Relaxed structures: Ti3Zn2O

Films of Ti3Zn2O with (001) faces were cut to different thicknesses. Each has the bulk's composition, and bare surfaces. Indices refer to the conventional cell of the ordered crystal (P4132). The in-plane lattice was held at the bulk's, and all atoms relaxed.

The (001) surface of Ti3Zn2O (P4132), 5.1 Å film, relaxed in r2SCAN:
18
Lattice="6.7999 0 0 0 6.7999 0 0 0 17.5216" pbc="T T F"
Ti 0.072 4.177 6.595
Zn 4.52 5.61 6.851
O 6.009 2.537 7.132
Zn 2.778 3.864 7.289
Ti 2.067 6.455 7.358
Ti 4.316 1.515 7.596
Ti 0.921 2.021 8.063
Zn 6.328 6.301 8.329
O 2.697 0.997 8.761
Ti 5.38 3.68 8.761
Zn 1.201 4.628 9.193
Ti 3.721 6.021 9.458
Ti 3.215 2.616 9.926
Ti 1.355 0.367 10.164
Zn 5.564 1.078 10.233
O 4.237 4.309 10.389
Zn 0.51 2.821 10.67
Ti 5.877 5.172 10.927

The (001) surface of Ti3Zn2O (P4132), 5.1 Å film, relaxed in PBEsol:
18
Lattice="6.7483 0 0 0 6.7483 0 0 0 17.5216" pbc="T T F"
Ti 0.082 4.141 6.611
Zn 4.49 5.556 6.856
O 5.966 2.523 7.123
Zn 2.767 3.827 7.317
Ti 2.056 6.406 7.371
Ti 4.297 1.493 7.612
Ti 0.912 1.992 8.065
Zn 6.281 6.256 8.328
O 2.679 0.992 8.761
Ti 5.333 3.646 8.761
Zn 1.194 4.594 9.194
Ti 3.679 5.974 9.457
Ti 3.18 2.61 9.909
Ti 1.344 0.369 10.151
Zn 5.514 1.08 10.205
O 4.21 4.279 10.398
Zn 0.495 2.803 10.665
Ti 5.828 5.143 10.91

The (001) surface of Ti3Zn2O (P4132), 6.7 Å film, relaxed in r2SCAN:
24
Lattice="6.7999 0 0 0 6.7999 0 0 0 19.2087" pbc="T T F"
Ti 0.024 4.201 6.623
Zn 4.518 5.613 6.837
O 5.992 2.575 7.141
Zn 2.762 3.828 7.252
Ti 2.038 6.454 7.326
Ti 4.336 1.52 7.565
Ti 0.875 1.989 8.095
Zn 6.329 6.284 8.377
O 2.632 0.911 8.76
Ti 5.412 3.665 8.869
Zn 1.199 4.576 9.142
Ti 3.699 5.984 9.385
Ti 3.101 2.584 9.824
Zn 5.601 1.176 10.066
Ti 1.388 0.265 10.339
O 4.168 4.311 10.448
Zn 0.471 2.884 10.832
Ti 5.925 5.389 11.114
Ti 2.464 4.919 11.644
Ti 4.762 3.054 11.883
Zn 4.038 0.428 11.957
O 0.808 5.975 12.068
Zn 2.282 2.214 12.372
Ti 6.776 0.801 12.586

The (001) surface of Ti3Zn2O (P4132), 6.7 Å film, relaxed in PBEsol:
24
Lattice="6.7483 0 0 0 6.7483 0 0 0 19.2087" pbc="T T F"
Ti 0.039 4.172 6.646
Zn 4.485 5.563 6.852
O 5.956 2.562 7.148
Zn 2.756 3.795 7.283
Ti 2.021 6.411 7.337
Ti 4.314 1.501 7.587
Ti 0.868 1.964 8.113
Zn 6.283 6.239 8.384
O 2.609 0.911 8.759
Ti 5.358 3.636 8.87
Zn 1.194 4.544 9.15
Ti 3.663 5.939 9.388
Ti 3.085 2.565 9.821
Zn 5.554 1.17 10.059
Ti 1.39 0.262 10.339
O 4.139 4.285 10.449
Zn 0.466 2.865 10.825
Ti 5.88 5.338 11.096
Ti 2.434 4.876 11.621
Zn 3.993 0.421 11.925
Ti 4.727 3.037 11.872
O 0.792 5.936 12.061
Zn 2.263 2.189 12.357
Ti 6.709 0.798 12.563

The (001) surface of Ti3Zn2O (P4132), 8.4 Å film, relaxed in r2SCAN:
30
Lattice="6.7999 0 0 0 6.7999 0 0 0 20.8958" pbc="T T F"
Ti 0.048 4.206 6.622
Zn 4.526 5.601 6.828
O 6 2.576 7.124
Zn 2.768 3.826 7.268
Ti 2.041 6.466 7.309
Ti 4.352 1.511 7.559
Ti 0.864 1.981 8.109
Zn 6.339 6.307 8.363
O 2.615 0.904 8.761
Ti 5.413 3.647 8.844
Zn 1.207 4.595 9.12
Ti 3.694 5.97 9.341
Ti 3.131 2.546 9.838
Zn 5.622 1.177 10.094
Ti 1.433 0.267 10.448
O 4.231 4.269 10.448
Zn 0.523 2.878 10.802
Ti 5.954 5.369 11.058
Ti 2.53 4.806 11.555
Zn 3.905 0.493 11.776
Ti 4.853 3.087 12.052
O 0.796 5.885 12.135
Zn 2.192 2.161 12.532
Ti 6.519 0.836 12.786
Ti 0.189 4.148 13.337
Zn 4.674 5.732 13.628
Ti 2.033 6.459 13.587
O 5.923 2.5 13.771
Zn 2.898 3.973 14.068
Ti 4.294 1.652 14.273

The (001) surface of Ti3Zn2O (P4132), 8.4 Å film, relaxed in PBEsol:
30
Lattice="6.7483 0 0 0 6.7483 0 0 0 20.8958" pbc="T T F"
Ti 0.062 4.174 6.646
Zn 4.493 5.553 6.845
O 5.96 2.564 7.131
Zn 2.76 3.792 7.305
Ti 2.026 6.423 7.324
Ti 4.327 1.49 7.59
Ti 0.854 1.958 8.132
Zn 6.292 6.262 8.371
O 2.59 0.904 8.772
Ti 5.359 3.62 8.848
Zn 1.198 4.563 9.131
Ti 3.662 5.927 9.353
Ti 3.106 2.535 9.844
Zn 5.573 1.173 10.089
Ti 1.424 0.263 10.448
O 4.198 4.237 10.448
Zn 0.514 2.862 10.807
Ti 5.901 5.329 11.052
Ti 2.509 4.774 11.543
Zn 3.872 0.489 11.764
Ti 4.815 3.076 12.048
O 0.783 5.846 12.124
Zn 2.174 2.143 12.524
Ti 6.478 0.833 12.763
Ti 0.197 4.108 13.305
Zn 4.643 5.675 13.59
Ti 2.012 6.41 13.572
O 5.872 2.475 13.765
Zn 2.883 3.943 14.051
Ti 4.262 1.625 14.25

The (001) surface of Ti3Zn2O (P4132), 10.1 Å film, relaxed in r2SCAN:
36
Lattice="6.7999 0 0 0 6.7999 0 0 0 22.5828" pbc="T T F"
Ti 0.05 4.215 6.605
Zn 4.535 5.617 6.817
O 6 2.587 7.103
Zn 2.773 3.842 7.275
Ti 2.043 6.473 7.312
Ti 4.349 1.525 7.553
Ti 0.866 1.993 8.087
Zn 6.343 6.313 8.356
O 2.624 0.916 8.751
Ti 5.411 3.656 8.827
Zn 1.207 4.597 9.124
Ti 3.707 5.978 9.339
Ti 3.143 2.542 9.847
Zn 5.609 1.193 10.085
Ti 1.429 0.272 10.413
O 4.237 4.25 10.45
Zn 0.505 2.889 10.786
Ti 5.939 5.382 11.024
Ti 2.539 4.817 11.559
Zn 3.905 0.511 11.797
O 0.837 5.95 12.133
Ti 4.829 3.128 12.17
Zn 2.209 2.207 12.498
Ti 6.542 0.858 12.736
Ti 0.307 4.222 13.244
Zn 4.607 5.603 13.459
O 6.024 2.484 13.832
Ti 2.011 6.544 13.756
Zn 2.943 3.887 14.227
Ti 4.266 1.407 14.495
Ti 0.949 1.875 15.03
Ti 5.443 3.726 15.271
Zn 6.173 6.358 15.308
O 2.6 0.813 15.48
Zn 1.135 4.582 15.766
Ti 3.45 5.985 15.978

The (001) surface of Ti3Zn2O (P4132), 10.1 Å film, relaxed in PBEsol:
36
Lattice="6.7483 0 0 0 6.7483 0 0 0 22.5828" pbc="T T F"
Ti 0.063 4.18 6.637
Zn 4.5 5.563 6.845
O 5.96 2.571 7.121
Zn 2.765 3.804 7.317
Ti 2.027 6.426 7.334
Ti 4.323 1.502 7.59
Ti 0.855 1.965 8.118
Zn 6.295 6.265 8.372
O 2.599 0.913 8.767
Ti 5.36 3.625 8.842
Zn 1.202 4.563 9.141
Ti 3.672 5.93 9.36
Ti 3.115 2.527 9.86
Zn 5.559 1.185 10.084
Ti 1.421 0.268 10.419
O 4.206 4.217 10.461
Zn 0.494 2.87 10.795
Ti 5.891 5.34 11.026
Ti 2.517 4.783 11.557
Zn 3.868 0.505 11.788
O 0.832 5.906 12.122
Ti 4.795 3.106 12.164
Zn 2.185 2.189 12.499
Ti 6.489 0.847 12.723
Ti 0.298 4.192 13.223
Zn 4.576 5.559 13.442
Ti 1.986 6.497 13.741
O 5.974 2.461 13.816
Zn 2.921 3.858 14.211
Ti 4.229 1.409 14.465
Ti 0.949 1.872 14.993
Ti 5.402 3.696 15.249
Zn 6.139 6.318 15.266
O 2.586 0.803 15.462
Zn 1.126 4.559 15.738
Ti 3.437 5.943 15.945
